Relaxed structures: MnFe2Ni3

Films of MnFe2Ni3 with (110) faces were cut to different thicknesses. Each has the bulk's composition, and bare surfaces. Indices refer to the conventional cell of the ordered crystal (Pmmm). On the tetragonal axes of the simpler crystal in which Mn and Fe aren't told apart, (110) is of the type {101}. The in-plane lattice was held at the bulk's, and all atoms relaxed.

MnFe2Ni3 (Pmmm), spin-polarized, relaxed in PBEsol (VASP):
{"group": "Pmmm", "cell": {"a": 2.45, "b": 3.547, "c": 7.373}, "sites": [["Fe", "2q", 0, 0, 0.1659], ["Mn", "1c", 0, 0, 0.5], ["Ni", "1f", 0.5, 0.5, 0], ["Ni", "2t", 0.5, 0.5, 0.3338]]}

The (110) surface of MnFe2Ni3 (Pmmm), 4.0 Å film, spin-polarized, relaxed in PBEsol (VASP):
12
Lattice="7.3735 0 0 0 4.3111 0 0 0 15.0174" pbc="T T F"
Mn 3.687 3.285 6.283
Fe 1.186 3.283 6.389
Fe 6.187 3.283 6.389
Ni 0 1.127 6.601
Ni 2.44 1.13 6.632
Ni 4.933 1.13 6.632
Ni 0 3.306 8.416
Ni 2.44 3.303 8.385
Ni 4.933 3.303 8.385
Fe 1.186 1.15 8.629
Fe 6.187 1.15 8.629
Mn 3.687 1.149 8.734

The (110) surface of MnFe2Ni3 (Pmmm), 6.1 Å film, spin-polarized, relaxed in PBEsol (VASP):
18
Lattice="7.3735 0 0 0 4.3111 0 0 0 17.0348" pbc="T T F"
Mn 3.687 3.063 6.288
Ni 0 0.849 6.512
Ni 2.435 0.877 6.515
Ni 4.939 0.877 6.515
Fe 1.196 3.013 6.527
Fe 6.178 3.013 6.527
Fe 1.19 1.518 8.517
Mn 3.687 1.518 8.517
Fe 6.184 1.518 8.517
Ni 0 3.674 8.517
Ni 2.459 3.674 8.517
Ni 4.915 3.674 8.517
Fe 1.196 0.023 10.507
Fe 6.178 0.023 10.507
Ni 0 2.188 10.523
Ni 2.435 2.16 10.52
Ni 4.939 2.16 10.52
Mn 3.687 4.285 10.747

The (110) surface of MnFe2Ni3 (Pmmm), 8.1 Å film, spin-polarized, relaxed in PBEsol (VASP):
24
Lattice="7.3735 0 0 0 4.3111 0 0 0 19.0522" pbc="T T F"
Mn 3.687 3.123 6.26
Ni 0 0.897 6.524
Ni 2.432 0.932 6.502
Ni 4.942 0.932 6.502
Fe 1.179 3.062 6.491
Fe 6.194 3.062 6.491
Fe 1.194 1.534 8.532
Fe 6.179 1.534 8.532
Mn 3.687 1.563 8.472
Ni 0 3.684 8.505
Ni 2.45 3.684 8.471
Ni 4.924 3.684 8.471
Fe 1.194 0.106 10.52
Fe 6.179 0.106 10.52
Ni 0 2.267 10.547
Mn 3.687 0.077 10.58
Ni 2.45 2.268 10.581
Ni 4.924 2.268 10.581
Ni 0 0.744 12.528
Ni 2.432 0.708 12.551
Ni 4.942 0.708 12.551
Fe 1.179 2.889 12.562
Fe 6.194 2.889 12.562
Mn 3.687 2.829 12.793
